Computed properties of Nb3CON (Imm2)

This crystal was modelled from Ta3CN2 (Amm2; itself made from TaN by substitution) by replacing Ta by Nb, then replacing 50% of the N by O in an ordered pattern.

We optimised the atoms and lattice with plane-wave r2SCAN in our DFT code, keeping the symmetry. For comparison we relaxed it with the hybrid HSE06 (our DFT code) and PBEsol (our DFT code).

Computing times, on virtual CPUs of a shared AMD EPYC server
Method | k-points | One run
r2SCAN (our DFT code) | 7×7×7 | 78 s on 1 CPU
PBEsol (our DFT code) | 7×7×7 | 65 s on 1 CPU
r2SCAN (our DFT code, second run) | 7×7×7 | 64 s on 1 CPU
HSE06 (our DFT code) | 7×7×7 | 54 s on 8 CPUs
HISS (our DFT code) | 7×7×7 | 60 s on 8 CPUs
RPA@r2SCAN (VASP) | n/a | not given
PBEsol+DMFT (w2dynamics) | 8×8×8 | not given
One run is the wall time to compute the 12-atom cell from scratch, at fixed geometry with those k-points, plus any analysis of its bands, orbitals and charges, which differs between methods. The RPA's time for a cell covers about twenty starts of its program, on the primitive cell and several k-meshes, which count as one run. DMFT's k-points and times are for primitive cells, which can have fewer atoms, and one run covers its bands and all the iterations of its loop.

The formation energy's elemental references include diamond-cubic C. HSE06 tends to make a metal's bands too wide and its moments too large, so a GGA is often nearer to measurement. The density of states is a broadened average over interpolated bands, and can be 20% or more from the value at the Fermi level itself.

data_Nb3CON
_symmetry_space_group_name_H-M 'Imm2'
_symmetry_Int_Tables_number 44
_cell_length_a 5.871
_cell_length_b 9.234
_cell_length_c 5.188
_cell_angle_alpha 90
_cell_angle_beta 90
_cell_angle_gamma 90
loop_
_atom_site_label
_atom_site_fract_x
_atom_site_fract_y
_atom_site_fract_z
C1 0 0 0.3896
C2 0.5 0 0.3994
O1 0 0.3051 0.3086
N1 0 0.1973 0.8063
Nb1 0 0 0.989
Nb2 0.5 0 0.0008
Nb3 0.2497 0.1629 0.4979

At 0 K, r2SCAN finds no imaginary vibration at the zone centre. Its r2SCAN energy of mixing from Nb3CN2 and Nb3CO2 in the Amm2 structure is −50 meV/atom. The RPA's numerical error is about 5 meV per atom in a crystal with a clear gap and 15 in one without, or at times three times that, so it doesn't resolve smaller differences. In RPA@r2SCAN (VASP), at the r2SCAN geometry, this crystal's formation energy from the elements is −1.211 eV/atom, and its energy of mixing from Nb3CN2 and Nb3CO2 in the Amm2 structure is −48.1 meV/atom.

Property | r2SCAN | HSE06 | PBEsol
Formation energy (eV/atom) | −1.315 | −1.257 | −1.245
Volume per atom (Å³) | 11.72 | 11.50 | 11.49
Bulk modulus (GPa) | n/a | n/a | 282
Density of states within 0.4 eV of E_F (states/eV per atom) | 0.17 | 0.12 | 0.19
Shear modulus (GPa) | n/a | n/a | 155
Debye temperature from elasticity (K) | n/a | n/a | 658

It has no band gap in r2SCAN, and the states at the Fermi level are mainly Nb d. It has none in HSE06 or HISS either. The machine-learned potential MACE-MPA-0 disagrees on the shear modulus, giving 76 GPa. Dynamical mean-field theory (PBEsol+DMFT in w2dynamics; U = 3.1 eV and J = 0.48 eV on Nb d; a static U of 6 eV on N p and 8 eV on O p) describes the paramagnet at 600 K. Such results depend on U and J, and some true Mott insulators stay metals. The paramagnet is a Fermi liquid. It has a mass enhancement of 1.1 and no large unscreened d moment.